Relaxed structures: CsAuBr3

In CsAuBr3, a fraction x of the Br atoms was replaced by I. Every composition used one cell of 10 atoms with 6 of these sites, and the atoms and the lattice relaxed.

Cs2Au2I3Br3 (Fmm2), relaxed in PBE (GPAW) (doubtful):
{"group": "Fmm2", "cell": {"a": 11.715, "b": 11.999, "c": 11.696}, "sites": [["Au", "4a", 0, 0, 0.0024], ["Au", "4a", 0, 0, 0.4955], ["Br", "4a", 0, 0, 0.2787], ["Br", "8c", 0, 0.2065, 0.004], ["Cs", "8b", 0.25, 0.25, 0.2485], ["I", "4a", 0, 0, 0.7249], ["I", "8d", 0.2329, 0, 0.4968]]}

CsAuI3 (I4/mmm), relaxed in PBE (GPAW) (doubtful):
{"group": "I4/mmm", "cell": {"a": 8.462, "c": 12.522}, "sites": [["Au", "2a", 0, 0, 0], ["Au", "2b", 0, 0, 0.5], ["Cs", "4d", 0, 0.5, 0.25], ["I", "4e", 0, 0, 0.289], ["I", "8h", 0.2271, 0.2271, 0]]}
